Relaxed structures: TiNi6Zn

In TiNi6Zn, one Ni atom in 24 (site 2 of 2) was replaced by Fe or Cu. All runs used one cell of 32 atoms, in which the atoms and the lattice relaxed.

TiNi6Zn (P4/mmm), spin-polarized, relaxed in r2SCAN (our DFT code):
{"group": "P4/mmm", "cell": {"a": 5.038, "c": 3.528}, "sites": [["Ni", "2f", 0, 0.5, 0], ["Ni", "4k", 0.2502, 0.2502, 0.5], ["Ti", "1a", 0, 0, 0], ["Zn", "1c", 0.5, 0.5, 0]]}

TiNi6Zn (P4/mmm), spin-polarized, relaxed in PBEsol (VASP):
{"group": "P4/mmm", "cell": {"a": 5.029, "c": 3.506}, "sites": [["Ni", "2f", 0, 0.5, 0], ["Ni", "4k", 0.2502, 0.2502, 0.5], ["Ti", "1a", 0, 0, 0], ["Zn", "1c", 0.5, 0.5, 0]]}

Fe substituting for Ni (site 2 of 2) in TiNi6Zn (P4/mmm), 1 in 24, spin-polarized, relaxed in r2SCAN (our DFT code):
{"group": "Imm2", "cell": {"a": 7.083, "b": 14.192, "c": 7.169}, "sites": [["Fe", "2a", 0, 0, 0.2596], ["Ni", "2a", 0, 0, 0.7505], ["Ni", "2b", 0, 0.5, 0.2499], ["Ni", "2b", 0, 0.5, 0.7508], ["Ni", "4c", 0.2447, 0, 0.9998], ["Ni", "4c", 0.2461, 0, 0.5019], ["Ni", "4d", 0, 0.2503, 0.2489], ["Ni", "4d", 0, 0.252, 0.7498], ["Ni", "8e", 0.2437, 0.1247, 0.2494], ["Ni", "8e", 0.2473, 0.3752, 0.25], ["Ni", "8e", 0.2489, 0.2502, 0.4991], ["Ti", "4d", 0, 0.1296, 0.9893], ["Ti", "4d", 0, 0.3755, 0.9985], ["Zn", "4d", 0, 0.1281, 0.5083], ["Zn", "4d", 0, 0.3763, 0.5012]]}

Fe substituting for Ni (site 2 of 2) in TiNi6Zn (P4/mmm), 1 in 24, spin-polarized, relaxed in PBEsol (VASP):
{"group": "Imm2", "cell": {"a": 7.074, "b": 14.099, "c": 7.141}, "sites": [["Fe", "2a", 0, 0, 0.2588], ["Ni", "2a", 0, 0, 0.7504], ["Ni", "2b", 0, 0.5, 0.2496], ["Ni", "2b", 0, 0.5, 0.7507], ["Ni", "4c", 0.2457, 0, 0.9997], ["Ni", "4c", 0.2465, 0, 0.5011], ["Ni", "4d", 0, 0.2502, 0.2492], ["Ni", "4d", 0, 0.2515, 0.7502], ["Ni", "8e", 0.2447, 0.1246, 0.2494], ["Ni", "8e", 0.2479, 0.3751, 0.2498], ["Ni", "8e", 0.2493, 0.2502, 0.4993], ["Ti", "4d", 0, 0.1281, 0.9921], ["Ti", "4d", 0, 0.3753, 0.9987], ["Zn", "4d", 0, 0.1275, 0.5063], ["Zn", "4d", 0, 0.376, 0.5009]]}

Cu substituting for Ni (site 2 of 2) in TiNi6Zn (P4/mmm), 1 in 24, spin-polarized, relaxed in r2SCAN (our DFT code):
{"group": "Imm2", "cell": {"a": 7.11, "b": 14.145, "c": 7.143}, "sites": [["Cu", "2a", 0, 0, 0.2556], ["Ni", "2a", 0, 0, 0.7502], ["Ni", "2b", 0, 0.5, 0.2508], ["Ni", "2b", 0, 0.5, 0.7498], ["Ni", "4c", 0.2484, 0.5, 0.0017], ["Ni", "4c", 0.249, 0, 0.0004], ["Ni", "4d", 0, 0.2496, 0.2499], ["Ni", "4d", 0, 0.2504, 0.7496], ["Ni", "8e", 0.2493, 0.2498, 0.4997], ["Ni", "8e", 0.2494, 0.3749, 0.2502], ["Ni", "8e", 0.2499, 0.3748, 0.749], ["Ti", "4d", 0, 0.1271, 0.9957], ["Ti", "4d", 0, 0.3748, 0], ["Zn", "4d", 0, 0.1256, 0.5022], ["Zn", "4d", 0, 0.3751, 0.4995]]}

Cu substituting for Ni (site 2 of 2) in TiNi6Zn (P4/mmm), 1 in 24, spin-polarized, relaxed in PBEsol (VASP):
{"group": "Imm2", "cell": {"a": 7.1, "b": 14.054, "c": 7.128}, "sites": [["Cu", "2a", 0, 0, 0.2553], ["Ni", "2a", 0, 0, 0.7503], ["Ni", "2b", 0, 0.5, 0.2508], ["Ni", "2b", 0, 0.5, 0.7497], ["Ni", "4c", 0.2483, 0, 0.0005], ["Ni", "4c", 0.2488, 0.5, 0.0017], ["Ni", "4d", 0, 0.2498, 0.2498], ["Ni", "4d", 0, 0.2505, 0.7498], ["Ni", "8e", 0.2495, 0.2498, 0.4997], ["Ni", "8e", 0.2495, 0.375, 0.2501], ["Ni", "8e", 0.2497, 0.1252, 0.2492], ["Ti", "4d", 0, 0.1273, 0.9956], ["Ti", "4d", 0, 0.3751, 0], ["Zn", "4d", 0, 0.1257, 0.5022], ["Zn", "4d", 0, 0.3753, 0.4997]]}
